Relaxed structures: Ni3In2Sb2

Films of Ni3In2Sb2 with (010) faces were cut to different thicknesses. Each has the bulk's composition, and bare surfaces. Indices refer to the conventional cell of the ordered crystal (Cm). The in-plane lattice was held at the bulk's, and all atoms relaxed.

The (010) surface of Ni3In2Sb2 (Cm), 4.1 Å film, relaxed in PBE:
14
Lattice="12.1612 -0.001 0 -0.9176 5.2113 0 0 0 15.035" pbc="T T F"
In 10.811 1.587 6.129
Sb 0.615 3.891 6.086
In 4.027 0.712 6.533
Sb 7.135 4.405 6.591
Ni 8.078 1.931 6.695
Ni 3.05 3.129 6.892
Ni 5.635 2.58 7.344
Ni -0.904 5.186 7.691
Ni 9.59 0.523 8.143
Ni 1.539 4.537 8.34
Sb 1.514 1.8 8.444
In 9.649 3.317 8.502
Sb 7.155 1.285 8.949
In 4.272 4.194 8.906

The (010) surface of Ni3In2Sb2 (Cm), 6.1 Å film, relaxed in PBE:
21
Lattice="12.1612 -0.001 0 -0.9176 5.2113 0 0 0 17.07" pbc="T T F"
In 4.014 0.571 6.138
Sb 0.438 3.935 6.338
Sb 7.35 4.495 6.32
Ni 5.494 2.802 6.549
Ni 3.015 3.112 6.627
Ni 8.163 2.017 6.655
In 11.033 1.38 6.851
Ni 8.959 0.538 8.535
Sb 6.51 1.583 8.535
Sb 2.019 1.667 8.535
In 9.416 3.498 8.535
In 4.481 4.11 8.535
Ni 1.763 4.262 8.535
Ni -0.645 5.03 8.535
In 11.033 1.38 10.219
Ni 8.163 2.017 10.415
Ni 3.015 3.112 10.443
Ni 5.494 2.802 10.521
Sb 0.438 3.935 10.732
Sb 7.35 4.495 10.75
In 4.014 0.571 10.932

The (010) surface of Ni3In2Sb2 (Cm), 8.1 Å film, relaxed in PBE:
28
Lattice="12.1612 -0.001 0 -0.9176 5.2113 0 0 0 19.105" pbc="T T F"
Sb 7.344 4.432 6.266
In 4.101 0.625 6.429
Sb 0.48 3.953 6.382
In 10.965 1.384 6.599
Ni 8.158 1.971 6.566
Ni 5.51 2.813 6.744
Ni 3.043 3.218 6.785
Ni -0.732 5.14 8.318
Ni 9.107 0.524 8.413
In 9.457 3.413 8.369
Sb 6.618 1.418 8.537
Sb 1.86 1.797 8.507
Ni 1.783 4.497 8.657
In 4.471 3.895 8.903
In 11.01 1.289 10.202
Ni 8.322 1.891 10.448
Sb 0.079 4.024 10.568
Sb 7.482 4.402 10.598
In 3.836 0.808 10.736
Ni 2.567 3.13 10.692
Ni 5.808 2.533 10.787
Ni 9.583 0.612 12.32
Ni 12.049 0.207 12.361
In 4.425 3.99 12.506
Ni 1.618 4.577 12.539
Sb 7.019 1.347 12.723
In 9.723 3.23 12.676
Sb 1.722 1.827 12.839

The (010) surface of Ni3In2Sb2 (Cm), 10.2 Å film, relaxed in PBE:
35
Lattice="12.1612 -0.001 0 -0.9176 5.2113 0 0 0 21.14" pbc="T T F"
In 4.075 0.625 6.256
Sb 0.397 4.026 6.34
Sb 7.444 4.449 6.353
Ni 8.234 1.98 6.636
Ni 5.555 2.805 6.619
Ni 3.021 3.183 6.633
In 11.035 1.444 6.707
Sb 1.857 1.775 8.416
Ni -0.782 5.137 8.449
Ni 9.226 0.574 8.54
Sb 6.621 1.445 8.504
In 9.482 3.375 8.541
Ni 1.731 4.429 8.542
In 4.447 3.956 8.652
In 3.838 0.709 10.57
In 11.032 1.161 10.57
Ni 8.238 1.949 10.57
Ni 5.657 2.649 10.57
Ni 2.72 3.145 10.57
Sb 0.137 3.904 10.57
Sb 7.377 4.471 10.57
In 4.447 3.956 12.488
Ni 9.226 0.574 12.6
Sb 6.621 1.445 12.636
In 9.482 3.375 12.599
Ni 1.731 4.429 12.598
Sb 1.857 1.775 12.724
Ni -0.782 5.137 12.691
In 11.035 1.444 14.433
Ni 8.234 1.98 14.504
Ni 5.555 2.805 14.521
Ni 3.021 3.183 14.507
Sb 0.397 4.026 14.8
Sb 7.444 4.449 14.787
In 4.075 0.625 14.884
